Relaxed structures: Sr3MgCoO6

In Sr3MgCoO6, the spins of the Co atoms were started parallel, alternating in sign from one plane of Co to the next, or absent. Indices refer to the conventional cell of the ordered crystal (R-3c). The atoms, the lattice and the sizes of the moments relaxed in each state.

Sr3MgCoO6 (R-3c), spins alternating (0001) planes, relaxed in PBEsol (VASP):
{"group": "R-3c", "cell": {"a": 9.477, "c": 10.702}, "sites": [["Co", "6b", 0, 0, 0], ["Mg", "6a", 0, 0, 0.25], ["O", "36f", 0.0202, 0.1677, 0.8909], ["Sr", "18e", 0, 0.3659, 0.75]]}

Sr3MgCoO6 (R-3c), no spin, relaxed in PBEsol (VASP):
{"group": "R-3c", "cell": {"a": 9.474, "c": 10.691}, "sites": [["Co", "6b", 0, 0, 0], ["Mg", "6a", 0, 0, 0.25], ["O", "36f", 0.0197, 0.1675, 0.3908], ["Sr", "18e", 0, 0.3657, 0.25]]}
